Relaxed structures: Cs2PtBr6

Films of Cs2PtBr6 with (110) faces were cut to different thicknesses. Each has the bulk's composition, and bare surfaces. Indices refer to the conventional cell of the ordered crystal (Fm-3m). The in-plane lattice was held at the bulk's, and all atoms relaxed.

The (110) surface of Cs2PtBr6 (Fm-3m), 3.8 Å film, relaxed in r2SCAN (VASP):
9
Lattice="7.6365 0 0 0 10.7996 0 0 0 16.5018" pbc="T T F"
Br 2.071 5.4 6.469
Br 5.565 5.4 6.469
Br 3.818 2.901 8.251
Cs 0 3.05 8.251
Pt 3.818 5.4 8.251
Cs 0 7.749 8.251
Br 3.818 7.899 8.251
Br 2.071 5.4 10.033
Br 5.565 5.4 10.033

The (110) surface of Cs2PtBr6 (Fm-3m), 7.5 Å film, relaxed in r2SCAN (VASP):
18
Lattice="7.6365 0 0 0 10.7996 0 0 0 20.2561" pbc="T T F"
Br 2.064 5.4 6.547
Br 5.572 5.4 6.547
Cs 0 2.859 8.309
Br 3.818 2.905 8.285
Pt 3.818 5.4 8.3
Cs 0 7.941 8.309
Br 3.818 7.894 8.285
Br 2.062 5.4 10.095
Br 5.574 5.4 10.095
Br 1.756 0 10.161
Br 5.88 0 10.161
Cs 3.818 2.541 11.947
Cs 3.818 8.259 11.947
Pt 0 0 11.956
Br 0 2.494 11.971
Br 0 8.305 11.971
Br 1.754 0 13.709
Br 5.883 0 13.709

The (110) surface of Cs2PtBr6 (Fm-3m), 11.3 Å film, relaxed in r2SCAN (VASP):
27
Lattice="7.6365 0 0 0 10.7996 0 0 0 24.0103" pbc="T T F"
Br 2.06 5.4 6.47
Br 5.576 5.4 6.47
Br 3.818 2.904 8.225
Pt 3.818 5.4 8.22
Br 3.818 7.896 8.225
Cs 0 2.865 8.27
Cs 0 7.935 8.27
Br 2.056 5.4 10.006
Br 5.581 5.4 10.006
Br 1.754 0 10.23
Br 5.883 0 10.23
Pt 0 0 12.005
Br 0 2.494 12.005
Cs 3.818 2.705 12.005
Cs 3.818 8.094 12.005
Br 0 8.306 12.005
Br 1.754 0 13.781
Br 5.883 0 13.781
Br 2.056 5.4 14.004
Br 5.581 5.4 14.004
Cs 0 2.865 15.741
Cs 0 7.935 15.741
Br 3.818 2.904 15.785
Pt 3.818 5.4 15.79
Br 3.818 7.896 15.785
Br 2.06 5.4 17.54
Br 5.576 5.4 17.54

The (110) surface of Cs2PtBr6 (Fm-3m), 15.0 Å film, relaxed in r2SCAN (VASP):
36
Lattice="7.6365 0 0 0 10.7996 0 0 0 27.7646" pbc="T T F"
Br 2.062 5.4 6.443
Br 5.575 5.4 6.443
Cs 0 2.863 8.233
Br 3.818 2.904 8.199
Pt 3.818 5.4 8.194
Cs 0 7.937 8.233
Br 3.818 7.895 8.199
Br 2.055 5.4 9.981
Br 5.582 5.4 9.981
Br 1.758 0 10.162
Br 5.878 0 10.162
Pt 0 0 11.935
Br 0 2.494 11.95
Br 0 8.305 11.95
Cs 3.818 2.704 11.971
Cs 3.818 8.096 11.971
Br 1.76 0 13.701
Br 5.877 0 13.701
Br 2.058 5.4 14.063
Br 5.578 5.4 14.063
Cs 0 2.696 15.794
Br 3.818 2.905 15.815
Pt 3.818 5.4 15.83
Br 3.818 7.894 15.815
Cs 0 8.103 15.794
Br 2.06 5.4 17.603
Br 5.576 5.4 17.603
Br 1.763 0 17.784
Br 5.873 0 17.784
Cs 3.818 2.537 19.532
Cs 3.818 8.262 19.532
Pt 0 0 19.57
Br 0 2.495 19.565
Br 0 8.304 19.565
Br 1.756 0 21.321
Br 5.88 0 21.321
